Relaxed structures: Sn2Ti2SSe7

A uniaxial stress strained Sn2Ti2SSe7 along [11-20]. Positive strain is tensile. The atoms and the rest of the lattice relaxed, so that the only stress is the imposed one.

Sn2Ti2SSe7 (P3m1), +0.8% uniaxial strain along [11-20], relaxed in rev-vdW-DF2 (VASP):
{"group": "Cm", "cell": {"a": 6.381, "b": 3.72, "c": 24.117, "beta": 90.18}, "sites": [["S", "2a", 0.1651, 0.5, 0.8113], ["Se", "2a", 0.1658, 0.5, 0.5755], ["Se", "2a", 0.1667, 0.5, 0.0537], ["Se", "2a", 0.1668, 0.5, 0.3129], ["Se", "2a", 0.3301, 0, 0.6968], ["Se", "2a", 0.3327, 0, 0.4385], ["Se", "2a", 0.3333, 0, 0.9313], ["Se", "2a", 0.3335, 0, 0.1758], ["Sn", "2a", 0.0002, 0, 0.2444], ["Sn", "2a", 0.4993, 0.5, 0.507], ["Ti", "2a", 0.0001, 0, 0.9925], ["Ti", "2a", 0.0065, 0, 0.7604]]}

Sn2Ti2SSe7 (P3m1), +1.6% uniaxial strain along [11-20], relaxed in rev-vdW-DF2 (VASP):
{"group": "Cm", "cell": {"a": 6.372, "b": 3.75, "c": 24.046, "beta": 90.33}, "sites": [["S", "2a", 0.1645, 0.5, 0.8111], ["Se", "2a", 0.1657, 0.5, 0.5756], ["Se", "2a", 0.1665, 0.5, 0.0536], ["Se", "2a", 0.1673, 0.5, 0.3129], ["Se", "2a", 0.3291, 0, 0.6968], ["Se", "2a", 0.3327, 0, 0.4385], ["Se", "2a", 0.3335, 0, 0.9314], ["Se", "2a", 0.334, 0, 0.1758], ["Sn", "2a", 0.0007, 0, 0.2444], ["Sn", "2a", 0.4992, 0.5, 0.507], ["Ti", "2a", 0.0071, 0, 0.7604], ["Ti", "2a", 0.4999, 0.5, 0.9925]]}

Sn2Ti2SSe7 (P3m1), +2.4% uniaxial strain along [11-20], relaxed in rev-vdW-DF2 (VASP) (doubtful):
{"group": "Cm", "cell": {"a": 6.361, "b": 3.779, "c": 23.979, "beta": 90.51}, "sites": [["S", "2a", 0.1642, 0.5, 0.8109], ["Se", "2a", 0.1661, 0.5, 0.5756], ["Se", "2a", 0.1663, 0.5, 0.0536], ["Se", "2a", 0.1673, 0.5, 0.313], ["Se", "2a", 0.3284, 0, 0.6967], ["Se", "2a", 0.3329, 0, 0.4385], ["Se", "2a", 0.333, 0, 0.9315], ["Se", "2a", 0.3339, 0, 0.1758], ["Sn", "2a", 0.0006, 0, 0.2444], ["Sn", "2a", 0.4995, 0.5, 0.5071], ["Ti", "2a", 0.0002, 0, 0.9925], ["Ti", "2a", 0.0076, 0, 0.7604]]}

Sn2Ti2SSe7 (P3m1), +2.4% uniaxial strain along [11-20], other dimensions held, relaxed in rev-vdW-DF2 (VASP):
{"group": "Cm", "cell": {"a": 6.393, "b": 3.779, "c": 24.174, "beta": 90.0}, "sites": [["S", "2a", 0.1634, 0.5, 0.1896], ["Se", "2a", 0.1637, 0.5, 0.947], ["Se", "2a", 0.1651, 0.5, 0.4249], ["Se", "2a", 0.1654, 0.5, 0.6877], ["Se", "2a", 0.3306, 0, 0.3027], ["Se", "2a", 0.3335, 0, 0.0679], ["Se", "2a", 0.3348, 0, 0.5609], ["Se", "2a", 0.3349, 0, 0.8237], ["Sn", "2a", 0, 0, 0.4929], ["Sn", "2a", 0.0002, 0, 0.7557], ["Ti", "2a", 0.0093, 0, 0.2396], ["Ti", "2a", 0.499, 0.5, 0.0075]]}
